Relaxed structures: Cu2GeTe3

In Cu2GeTe3, one Ge atom in 5 was replaced by Zn or Nb. All runs used one cell of 30 atoms, in which the atoms and the lattice relaxed.

Zn substituting for Ge in Cu2GeTe3 (Cm), 1 in 5, relaxed in r2SCAN:
30
Lattice="-6.308 -6.335 -2.988 6.308 -6.335 2.988 -8.4176 0 5.991" pbc="T T T"
Te -8.404 -6.335 -1.473
Te -4.209 -6.335 -1.474
Cu -4.171 -8.447 -0.026
Cu -4.171 -4.223 -0.026
Te -6.296 -8.513 1.382
Te -2.078 -8.549 1.421
Te 2.102 -8.526 1.408
Te -6.296 -4.157 1.382
Te -2.078 -4.121 1.421
Te 2.102 -4.144 1.408
Ge -6.303 -6.335 2.843
Ge -2.107 -6.335 2.837
Ge -10.562 -6.335 2.867
Ge 2.129 -6.335 2.87
Cu -2.126 -10.57 2.985
Cu -6.348 -10.52 2.962
Cu -6.348 -2.15 2.962
Cu -2.126 -2.101 2.985
Te -8.42 -10.497 4.423
Te -4.24 -10.484 4.396
Te -8.42 -2.173 4.423
Te -4.24 -2.186 4.396
Te -8.418 -6.335 4.527
Te -0.011 -6.335 4.542
Te -4.205 -6.335 4.566
Cu -8.41 -8.469 5.946
Cu -8.41 -4.201 5.946
Cu -4.201 -8.489 5.975
Cu -4.201 -4.181 5.975
Zn -2.109 -6.335 8.807

Zn substituting for Ge in Cu2GeTe3 (Cm), 1 in 5, relaxed in PBEsol:
30
Lattice="-6.273 -6.2855 -2.9555 6.273 -6.2855 2.9555 -8.3717 0 5.9277" pbc="T T T"
Te -8.34 -6.285 -1.444
Te -4.204 -6.285 -1.444
Cu -4.149 -8.378 -0.021
Cu -4.149 -4.193 -0.021
Te -6.261 -8.465 1.356
Te -2.067 -8.503 1.392
Te 2.089 -8.48 1.379
Te -6.261 -4.106 1.356
Te -2.067 -4.068 1.392
Te 2.089 -4.091 1.379
Ge -10.507 -6.285 2.839
Ge -6.268 -6.285 2.819
Ge -2.098 -6.285 2.808
Ge 2.118 -6.285 2.838
Cu -6.311 -10.441 2.931
Cu -6.311 -2.13 2.931
Cu -2.112 -10.49 2.956
Cu -2.112 -2.081 2.956
Te -4.215 -10.384 4.334
Te -4.215 -2.187 4.334
Te -8.373 -10.41 4.37
Te -8.373 -2.161 4.37
Te -8.376 -6.285 4.501
Te -4.182 -6.285 4.542
Te -0.01 -6.285 4.512
Cu -8.366 -8.4 5.885
Cu -4.18 -8.422 5.913
Cu -8.366 -4.171 5.885
Cu -4.18 -4.149 5.913
Zn -2.097 -6.285 8.718

Nb substituting for Ge in Cu2GeTe3 (Cm), 1 in 5, relaxed in r2SCAN:
30
Lattice="-6.429 -6.3337 -2.9911 6.429 -6.3337 2.9911 -8.5594 0 5.9544" pbc="T T T"
Te -8.431 -6.334 -1.462
Te -4.383 -6.334 -1.45
Cu -4.272 -8.486 0.008
Cu -4.272 -4.181 0.008
Te -6.409 -8.525 1.397
Te -2.138 -8.527 1.39
Te 2.132 -8.514 1.398
Te 2.132 -4.154 1.398
Te -6.409 -4.143 1.397
Te -2.138 -4.14 1.39
Ge -6.408 -6.334 2.824
Ge -2.146 -6.334 2.816
Ge -10.728 -6.334 2.867
Ge 2.179 -6.334 2.889
Cu -6.403 -10.55 2.951
Cu -2.117 -10.523 3.008
Cu -6.403 -2.117 2.951
Cu -2.117 -2.144 3.008
Te -8.588 -10.438 4.334
Te -8.588 -2.229 4.334
Te -4.278 -10.51 4.353
Te -4.278 -2.157 4.353
Te -8.545 -6.334 4.479
Te -4.28 -6.334 4.498
Te -0.026 -6.334 4.486
Cu -4.332 -8.484 5.907
Cu -4.332 -4.183 5.907
Cu -8.561 -8.415 5.951
Cu -8.561 -4.252 5.951
Nb -2.114 -6.334 8.747

Nb substituting for Ge in Cu2GeTe3 (Cm), 1 in 5, relaxed in PBEsol:
30
Lattice="-6.3858 -6.2829 -2.966 6.3858 -6.2829 2.966 -8.489 0 5.8765" pbc="T T T"
Te -8.29 -6.283 -1.456
Te -4.379 -6.283 -1.418
Cu -4.24 -8.414 0.004
Cu -0.001 -8.346 0.007
Cu -4.24 -4.151 0.004
Cu -0.001 -4.219 0.007
Te -6.361 -8.481 1.368
Te -2.124 -8.482 1.363
Te 2.116 -8.459 1.38
Te -6.361 -4.084 1.368
Te -2.124 -4.083 1.363
Te 2.116 -4.107 1.38
Ge -10.661 -6.283 2.844
Ge -6.355 -6.283 2.79
Ge -2.128 -6.283 2.786
Cu -6.372 -10.477 2.923
Ge 2.203 -6.283 2.887
Cu -6.372 -2.089 2.923
Cu -2.092 -10.452 2.97
Cu -2.092 -2.113 2.97
Te -4.244 -10.423 4.278
Te -8.544 -10.317 4.257
Te -8.544 -2.248 4.257
Te -4.244 -2.142 4.278
Te -8.475 -6.283 4.44
Te -0.02 -6.283 4.448
Te -4.246 -6.283 4.466
Cu -4.301 -8.425 5.823
Cu -4.301 -4.14 5.823
Nb -2.05 -6.283 8.594
